Relaxed structures: Mo6SnS8

In Mo6SnS8, one S atom in 16 (3-fold site) was replaced by Cl or Br. All runs used one cell of 30 atoms, in which the atoms and the lattice relaxed.

Cl substituting for S (3-fold site) in Mo6SnS8 (R-3), 1 in 16, relaxed in PBE:
{"group": "R3", "cell": {"a": 9.277, "c": 22.994}, "sites": [["Cl", "3a", 0, 0, 0.6199], ["Mo", "9b", 0.0148, 0.8402, 0.2988], ["Mo", "9b", 0.0151, 0.8407, 0.7995], ["Mo", "9b", 0.174, 0.0154, 0.2016], ["Mo", "9b", 0.1743, 0.4924, 0.3698], ["S", "3a", 0, 0, 0.1218], ["S", "3a", 0, 0, 0.3777], ["S", "3a", 0, 0, 0.879], ["S", "9b", 0.0089, 0.6295, 0.3744], ["S", "9b", 0.0104, 0.632, 0.8744], ["S", "9b", 0.0449, 0.3417, 0.9599], ["S", "9b", 0.0458, 0.3402, 0.4591], ["Sn", "3a", 0, 0, 0.4893], ["Sn", "3a", 0, 0, 0.9998]]}

Br substituting for S (3-fold site) in Mo6SnS8 (R-3), 1 in 16, relaxed in PBE:
{"group": "R3", "cell": {"a": 9.281, "c": 23.159}, "sites": [["Br", "3a", 0, 0, 0.3842], ["Mo", "9b", 0.015, 0.1738, 0.798], ["Mo", "9b", 0.0152, 0.1752, 0.2957], ["Mo", "9b", 0.1734, 0.6816, 0.3683], ["Mo", "9b", 0.174, 0.6814, 0.8669], ["S", "3a", 0, 0, 0.1211], ["S", "3a", 0, 0, 0.6239], ["S", "3a", 0, 0, 0.8775], ["S", "9b", 0.0063, 0.3788, 0.8736], ["S", "9b", 0.0082, 0.3788, 0.3732], ["S", "9b", 0.0448, 0.7, 0.459], ["S", "9b", 0.0458, 0.7032, 0.9582], ["Sn", "3a", 0, 0, 0.0001], ["Sn", "3a", 0, 0, 0.5146]]}
